Relaxed structures: Sr2SeSO2

Biaxial strain was applied to Sr2SeSO2 in the (001) plane. Positive strain is tensile. Indices refer to the conventional cell of the ordered crystal (Cc). The atoms and the rest of the lattice relaxed, so that the only stress is the imposed one.

Sr2SeSO2 (Cc), +1% biaxial strain in the (001) plane, relaxed in PBEsol (VASP):
{"group": "Cc", "cell": {"a": 15.227, "b": 8.341, "c": 9.736, "beta": 124.84}, "sites": [["O", "4a", 0.0516, 0.213, 0.3882], ["O", "4a", 0.0582, 0.2919, 0.9037], ["O", "4a", 0.2984, 0.0371, 0.3846], ["O", "4a", 0.3114, 0.4593, 0.9069], ["S", "4a", 0.2242, 0.0229, 0.6803], ["S", "4a", 0.4739, 0.2261, 0.6837], ["Se", "4a", 0.2207, 0.4724, 0.1829], ["Se", "4a", 0.4704, 0.2746, 0.179], ["Sr", "4a", 0.2255, 0.2213, 0.9317], ["Sr", "4a", 0.2326, 0.2759, 0.4515], ["Sr", "4a", 0.4728, 0.0272, 0.9299], ["Sr", "4a", 0.4848, 0.4693, 0.4514]]}

Sr2SeSO2 (Cc), +2% biaxial strain in the (001) plane, relaxed in PBEsol (VASP):
{"group": "Cc", "cell": {"a": 15.378, "b": 8.424, "c": 9.672, "beta": 125.04}, "sites": [["O", "4a", 0.0523, 0.2135, 0.3888], ["O", "4a", 0.0594, 0.2916, 0.9056], ["O", "4a", 0.2994, 0.0359, 0.3864], ["O", "4a", 0.3126, 0.4581, 0.9076], ["S", "4a", 0.2233, 0.0224, 0.6799], ["S", "4a", 0.4725, 0.2265, 0.6826], ["Se", "4a", 0.2201, 0.4737, 0.1823], ["Se", "4a", 0.4702, 0.2733, 0.1788], ["Sr", "4a", 0.2255, 0.223, 0.9316], ["Sr", "4a", 0.232, 0.2736, 0.4503], ["Sr", "4a", 0.4727, 0.0249, 0.9296], ["Sr", "4a", 0.4845, 0.4712, 0.4504]]}

Sr2SeSO2 (Cc), +3% biaxial strain in the (001) plane, relaxed in PBEsol (VASP):
{"group": "Cc", "cell": {"a": 15.53, "b": 8.506, "c": 9.588, "beta": 125.16}, "sites": [["O", "4a", 0.0532, 0.2128, 0.3887], ["O", "4a", 0.061, 0.2918, 0.908], ["O", "4a", 0.3007, 0.0348, 0.3884], ["O", "4a", 0.3143, 0.4551, 0.9077], ["S", "4a", 0.222, 0.0214, 0.6795], ["S", "4a", 0.4706, 0.227, 0.6812], ["Se", "4a", 0.2194, 0.4752, 0.1817], ["Se", "4a", 0.4701, 0.2713, 0.1789], ["Sr", "4a", 0.2255, 0.2248, 0.9318], ["Sr", "4a", 0.2312, 0.2706, 0.4491], ["Sr", "4a", 0.4727, 0.0223, 0.9296], ["Sr", "4a", 0.484, 0.4733, 0.4493]]}

Sr2SeSO2 (Cc), +3% biaxial strain in the (001) plane, other dimensions held, relaxed in PBEsol (VASP):
{"group": "Cc", "cell": {"a": 15.528, "b": 8.506, "c": 9.893, "beta": 125.44}, "sites": [["O", "4a", 0.0514, 0.2139, 0.3885], ["O", "4a", 0.0579, 0.2907, 0.9032], ["O", "4a", 0.2985, 0.0349, 0.3853], ["O", "4a", 0.3112, 0.4593, 0.9059], ["S", "4a", 0.2242, 0.0237, 0.6821], ["S", "4a", 0.474, 0.2265, 0.6852], ["Se", "4a", 0.2213, 0.4731, 0.1836], ["Se", "4a", 0.471, 0.2747, 0.1801], ["Sr", "4a", 0.2256, 0.2238, 0.9314], ["Sr", "4a", 0.2321, 0.2733, 0.4494], ["Sr", "4a", 0.4729, 0.0252, 0.929], ["Sr", "4a", 0.4845, 0.4715, 0.4501]]}
